Relaxed structures: PdNi

The outermost plane of Pd on both faces of a (11-20) film of PdNi was replaced by Fe, Ru or Pt. The film has 24 atoms in its cell. They relaxed, at the in-plane lattice that an earlier step gave it.

A (11-20) film of PdNi, about 8 Å thick, spin-polarized, relaxed in PBEsol:
24
Lattice="8.4072 0 0 0 4.5786 0 0 0 19.6087" pbc="T T F"
Pd 8.268 2.278 6.441
Pd 2.269 3.752 6.426
Ni 6.197 0.94 6.914
Ni 4.306 2.329 6.878
Pd 2.164 1.46 7.723
Pd 8.343 4.544 7.706
Ni 4.271 0.008 7.9
Ni 6.228 3.179 7.917
Pd 8.305 2.243 9.123
Pd 2.193 3.746 9.129
Ni 6.216 0.753 9.215
Ni 4.294 2.239 9.199
Ni 6.216 3.042 10.394
Ni 4.294 4.529 10.409
Pd 2.193 1.457 10.48
Pd 8.305 4.533 10.486
Ni 6.228 0.89 11.692
Ni 4.271 2.297 11.709
Pd 8.343 2.255 11.902
Pd 2.164 3.749 11.886
Ni 4.306 0.039 12.731
Ni 6.197 3.23 12.695
Pd 2.269 1.463 13.183
Pd 8.268 4.567 13.168

A (11-20) film of PdNi, about 8 Å thick, spin-polarized, relaxed in r2SCAN:
24
Lattice="8.4072 0 0 0 4.5786 0 0 0 19.6087" pbc="T T F"
Pd 2.302 3.808 6.335
Pd 8.251 2.264 6.377
Ni 4.327 2.328 6.724
Ni 6.198 0.871 6.885
Pd 2.19 1.516 7.679
Pd 8.353 4.531 7.678
Ni 4.247 0.003 7.856
Ni 6.213 3.15 7.89
Pd 8.297 2.237 9.108
Pd 2.2 3.788 9.116
Ni 6.199 0.726 9.192
Ni 4.277 2.25 9.169
Ni 6.199 3.015 10.417
Ni 4.277 4.539 10.44
Pd 2.2 1.499 10.493
Pd 8.297 4.526 10.501
Ni 6.213 0.861 11.719
Ni 4.247 2.292 11.753
Pd 8.353 2.242 11.931
Pd 2.19 3.806 11.93
Ni 6.198 3.16 12.724
Ni 4.327 0.039 12.884
Pd 8.251 4.553 13.232
Pd 2.302 1.519 13.273

A (11-20) film of PdNi, about 8 Å thick, with Fe for the outermost Pd, spin-polarized, relaxed in PBEsol:
24
Lattice="8.4072 0 0 0 4.5786 0 0 0 19.7571" pbc="T T F"
Fe 8.145 2.218 6.736
Fe 2.371 3.787 6.735
Ni 4.316 2.362 6.948
Ni 6.225 0.912 6.968
Pd 2.11 1.513 7.691
Pd 8.402 4.48 7.671
Ni 4.252 0.029 7.968
Ni 6.243 3.175 8.015
Pd 8.311 2.202 9.195
Pd 2.176 3.784 9.206
Ni 6.222 0.754 9.287
Ni 4.283 2.254 9.267
Ni 6.222 3.044 10.47
Ni 4.283 4.543 10.49
Pd 2.176 1.495 10.551
Pd 8.311 4.491 10.563
Ni 6.243 0.886 11.742
Ni 4.252 2.319 11.789
Pd 8.402 2.191 12.086
Pd 2.11 3.803 12.066
Ni 4.316 0.073 12.809
Ni 6.225 3.201 12.789
Fe 2.371 1.498 13.022
Fe 8.145 4.507 13.021

A (11-20) film of PdNi, about 8 Å thick, with Fe for the outermost Pd, spin-polarized, relaxed in r2SCAN:
24
Lattice="8.4072 0 0 0 4.5786 0 0 0 19.7571" pbc="T T F"
Fe 8.165 2.216 6.699
Fe 2.361 3.846 6.697
Ni 6.215 0.859 6.933
Ni 4.34 2.351 6.906
Pd 2.113 1.559 7.641
Pd 8.395 4.475 7.632
Ni 4.258 0.011 7.929
Ni 6.24 3.155 8.002
Pd 8.302 2.189 9.18
Ni 4.283 2.262 9.23
Pd 2.177 3.825 9.194
Ni 6.205 0.724 9.267
Ni 6.205 3.013 10.491
Ni 4.283 4.552 10.527
Pd 2.177 1.536 10.563
Pd 8.302 4.478 10.577
Ni 6.24 0.866 11.756
Ni 4.258 2.3 11.828
Pd 8.395 2.185 12.126
Pd 2.113 3.848 12.116
Ni 6.215 3.148 12.824
Ni 4.34 0.061 12.852
Fe 2.361 1.557 13.06
Fe 8.165 4.506 13.058

A (11-20) film of PdNi, about 8 Å thick, with Ru for the outermost Pd, spin-polarized, relaxed in PBEsol:
24
Lattice="8.4072 0 0 0 4.5786 0 0 0 19.7571" pbc="T T F"
Ru 2.074 3.625 6.618
Ru 0.044 2.367 6.666
Ni 6.173 0.982 6.949
Ni 4.277 2.391 6.919
Pd 8.289 0.047 7.758
Pd 2.214 1.364 7.775
Ni 6.247 3.177 7.958
Ni 4.28 4.552 7.971
Pd 8.315 2.285 9.208
Pd 2.206 3.703 9.197
Ni 6.22 0.768 9.288
Ni 4.308 2.211 9.253
Ni 6.22 3.058 10.469
Ni 4.308 4.501 10.504
Pd 8.315 4.574 10.549
Pd 2.206 1.413 10.56
Ni 6.247 0.887 11.8
Ni 4.28 2.263 11.786
Pd 8.289 2.337 11.999
Pd 2.214 3.653 11.982
Ni 4.277 0.102 12.838
Ni 6.173 3.271 12.809
Ru 0.044 0.077 13.091
Ru 2.074 1.336 13.139

A (11-20) film of PdNi, about 8 Å thick, with Ru for the outermost Pd, spin-polarized, relaxed in r2SCAN (doubtful):
24
Lattice="8.4072 0 0 0 4.5786 0 0 0 19.7571" pbc="T T F"
Ru 8.188 2.269 6.533
Ru 2.334 3.796 6.52
Ni 6.211 0.872 6.938
Ni 4.325 2.337 6.899
Pd 2.133 1.514 7.708
Pd 8.379 4.523 7.699
Ni 4.25 0.002 7.92
Ni 6.246 3.168 7.976
Ni 4.294 2.249 9.235
Pd 8.299 2.218 9.175
Pd 2.188 3.794 9.193
Ni 6.207 0.728 9.276
Ni 6.207 3.018 10.481
Ni 4.294 4.538 10.522
Pd 2.188 1.505 10.564
Pd 8.299 4.508 10.582
Ni 6.246 0.879 11.782
Ni 4.25 2.292 11.838
Pd 2.133 3.803 12.049
Pd 8.379 2.234 12.058
Ni 6.211 3.161 12.819
Ni 4.325 0.047 12.858
Ru 2.334 1.507 13.238
Ru 8.188 4.559 13.224

A (11-20) film of PdNi, about 8 Å thick, with Pt for the outermost Pd, spin-polarized, relaxed in PBEsol:
24
Lattice="8.4072 0 0 0 4.5786 0 0 0 19.7571" pbc="T T F"
Pt 2.224 3.697 6.546
Pt 8.29 2.304 6.576
Ni 6.201 0.978 6.947
Ni 4.294 2.354 6.926
Pd 2.18 1.418 7.794
Pd 8.327 4.568 7.78
Ni 4.276 0.006 7.942
Ni 6.231 3.183 7.974
Pd 8.301 2.257 9.217
Pd 2.21 3.728 9.211
Ni 6.211 0.747 9.274
Ni 4.31 2.231 9.266
Pd 2.21 1.439 10.547
Ni 6.211 3.037 10.483
Ni 4.31 4.52 10.491
Pd 8.301 4.546 10.54
Ni 6.231 0.894 11.783
Ni 4.276 2.295 11.815
Pd 8.327 2.279 11.977
Pd 2.18 3.707 11.963
Ni 4.294 0.064 12.831
Ni 6.201 3.267 12.81
Pt 8.29 0.015 13.181
Pt 2.224 1.408 13.211

A (11-20) film of PdNi, about 8 Å thick, with Pt for the outermost Pd, spin-polarized, relaxed in r2SCAN:
24
Lattice="8.4072 0 0 0 4.5786 0 0 0 19.7571" pbc="T T F"
Pt 8.274 2.295 6.524
Pt 2.252 3.76 6.467
Ni 4.309 2.351 6.753
Ni 6.207 0.891 6.92
Pd 2.209 1.483 7.753
Pd 8.337 4.559 7.762
Ni 4.254 0.002 7.896
Ni 6.214 3.153 7.928
Ni 4.298 2.238 9.235
Pd 8.29 2.252 9.192
Pd 2.219 3.779 9.199
Ni 6.192 0.708 9.253
Ni 6.192 2.997 10.504
Ni 4.298 4.527 10.523
Pd 2.219 1.49 10.558
Pd 8.29 4.542 10.565
Ni 6.214 0.863 11.829
Ni 4.254 2.292 11.861
Pd 8.337 2.27 11.995
Pd 2.209 3.772 12.005
Ni 6.207 3.18 12.837
Ni 4.309 0.061 13.004
Pt 8.274 0.005 13.234
Pt 2.252 1.471 13.29
